Orthorhombic Nb2Co2Al from first principles

Nb2Co2Al was modelled from Ti2Co2Al (Immm) by replacing Ti by Nb.

How was it computed?
r2SCAN: meta-GGA DFT (our DFT code), gave the structure
HSE06: hybrid DFT (our DFT code), relaxed for itself
PBEsol: plane-wave DFT (our DFT code), relaxed for itself
SevenNet-0: machine-learned potential, relaxed for itself

Computing times, on virtual CPUs of a shared AMD EPYC server
Method | k-points | One run
r2SCAN (our DFT code) | 11×11×11 | 66 s on 1 CPU
r2SCAN (VASP) | 11×11×11 | not given
PBEsol (our DFT code) | 11×11×11 | 46 s on 1 CPU
r2SCAN (our DFT code, second run) | 11×11×11 | 1.8 min on 1 CPU
HSE06 (our DFT code) | 9×9×9 | 91 s on 6 CPUs
SevenNet-0 | n/a | under 1 s on 1 CPU
One run is the wall time to compute the 5-atom cell from scratch, at fixed geometry with those k-points, plus any analysis of its bands, orbitals and charges, which differs between methods.

The properties listed below are for a state with no moment on Co. HSE06 tends to make a metal's bands too wide and its moments too large, so a GGA is often nearer to measurement. The density of states is a broadened average over interpolated bands, and can be 20% or more from the value at the Fermi level itself. A review of the runs doubts the formation energy from HSE06 (our DFT code), as the reference from which the result counts may be unsound.

Where are the atoms?
The crystal is orthorhombic (Immm). Its primitive cell in fractional coordinates:
a, b, c = 4.837, 4.837, 4.837 Å; α, β, γ = 132.36°, 117.89°, 81.86°
Al 0 0.5 0.5
Nb 0.2946 0.2946 0
Nb 0.7054 0.7054 0
Co 0.2693 0 0.2693
Co 0.7307 0 0.7307

What does the calculation predict?
Formation energy (eV/atom): r2SCAN gives −0.187, HSE06 gives −0.021, PBEsol gives −0.269, SevenNet-0 gives −0.303
Volume per atom (Å³): r2SCAN gives 14.25, HSE06 gives 14.05, PBEsol gives 14.03, SevenNet-0 gives 14.75
Bulk modulus (GPa): HSE06 gives 208, PBEsol gives 207, SevenNet-0 gives 185
Density of states at E_F (states/eV per atom): r2SCAN gives 0.94, HSE06 gives 0.63, PBEsol gives 1.03
Shear modulus (GPa): HSE06 gives 41, PBEsol gives 60, SevenNet-0 gives 34
Debye temperature from elasticity (K): HSE06 gives 320, PBEsol gives 386, SevenNet-0 gives 294
Highest phonon at Γ (cm⁻¹): HSE06 gives 418, PBEsol gives 434, SevenNet-0 gives 352

It has no band gap in r2SCAN, and the states at the Fermi level are mainly Nb d and Co d. It has none in HSE06 either.

What is known of its stability?
At 0 K, PBEsol finds no imaginary vibration at the zone centre.